Relaxed structures: HfTa3C4

In HfTa3C4, one Ta atom in 12 (site 1 of 2) was replaced by V or Nb. All runs used one cell of 32 atoms, in which the atoms and the lattice relaxed.

V substituting for Ta (site 1 of 2) in HfTa3C4 (I4/mmm), 1 in 12, relaxed in r2SCAN:
{"group": "I4/mmm", "cell": {"a": 6.349, "c": 17.928}, "sites": [["C", "4e", 0, 0, 0.123], ["C", "4e", 0, 0, 0.3759], ["C", "8f", 0.25, 0.25, 0.25], ["C", "8g", 0, 0.5, 0.1253], ["C", "8h", 0.249, 0.249, 0], ["Hf", "4c", 0, 0.5, 0], ["Hf", "4e", 0, 0, 0.2508], ["Ta", "2b", 0, 0, 0.5], ["Ta", "4d", 0, 0.5, 0.25], ["Ta", "16m", 0.2466, 0.2466, 0.1234], ["V", "2a", 0, 0, 0]]}

V substituting for Ta (site 1 of 2) in HfTa3C4 (I4/mmm), 1 in 12, relaxed in PBEsol:
{"group": "I4/mmm", "cell": {"a": 6.312, "c": 17.827}, "sites": [["C", "4e", 0, 0, 0.1225], ["C", "4e", 0, 0, 0.3757], ["C", "8f", 0.25, 0.25, 0.25], ["C", "8g", 0, 0.5, 0.1254], ["C", "8h", 0.2479, 0.2479, 0], ["Hf", "4c", 0, 0.5, 0], ["Hf", "4e", 0, 0, 0.2503], ["Ta", "2b", 0, 0, 0.5], ["Ta", "4d", 0, 0.5, 0.25], ["Ta", "16m", 0.2475, 0.2475, 0.1237], ["V", "2a", 0, 0, 0]]}

Nb substituting for Ta (site 1 of 2) in HfTa3C4 (I4/mmm), 1 in 12, relaxed in r2SCAN:
{"group": "I4/mmm", "cell": {"a": 6.367, "c": 18.004}, "sites": [["C", "4e", 0, 0, 0.1253], ["C", "4e", 0, 0, 0.3756], ["C", "8f", 0.25, 0.25, 0.25], ["C", "8g", 0, 0.5, 0.1255], ["C", "8h", 0.2482, 0.2482, 0.5], ["Hf", "4c", 0, 0.5, 0], ["Hf", "4e", 0, 0, 0.2504], ["Nb", "2a", 0, 0, 0], ["Ta", "2b", 0, 0, 0.5], ["Ta", "4d", 0, 0.5, 0.25], ["Ta", "16m", 0.249, 0.249, 0.1247]]}

Nb substituting for Ta (site 1 of 2) in HfTa3C4 (I4/mmm), 1 in 12, relaxed in PBEsol:
{"group": "I4/mmm", "cell": {"a": 6.331, "c": 17.901}, "sites": [["C", "4e", 0, 0, 0.125], ["C", "4e", 0, 0, 0.3757], ["C", "8f", 0.25, 0.25, 0.25], ["C", "8g", 0, 0.5, 0.1256], ["C", "8h", 0.2486, 0.2486, 0.5], ["Hf", "4c", 0, 0.5, 0], ["Hf", "4e", 0, 0, 0.2503], ["Nb", "2a", 0, 0, 0], ["Ta", "2b", 0, 0, 0.5], ["Ta", "4d", 0, 0.5, 0.25], ["Ta", "16m", 0.2492, 0.2492, 0.1247]]}
